Relaxed structures: Sr2PdO3

In Sr2PdO3, every Pd atom was replaced by Mn, Cu or Pb. Each began in the structure of Sr2PdO3, and the atoms and the lattice relaxed within its symmetry.

Sr2CuO3 (Immm), held on the lattice of Sr2PdO3, relaxed in PBE (VASP):
{"group": "Immm", "cell": {"a": 3.585, "b": 4.032, "c": 12.888}, "sites": [["Cu", "2a", 0, 0, 0], ["O", "2d", 0, 0.5, 0], ["O", "4i", 0, 0, 0.1537], ["Sr", "4i", 0, 0, 0.3538]]}
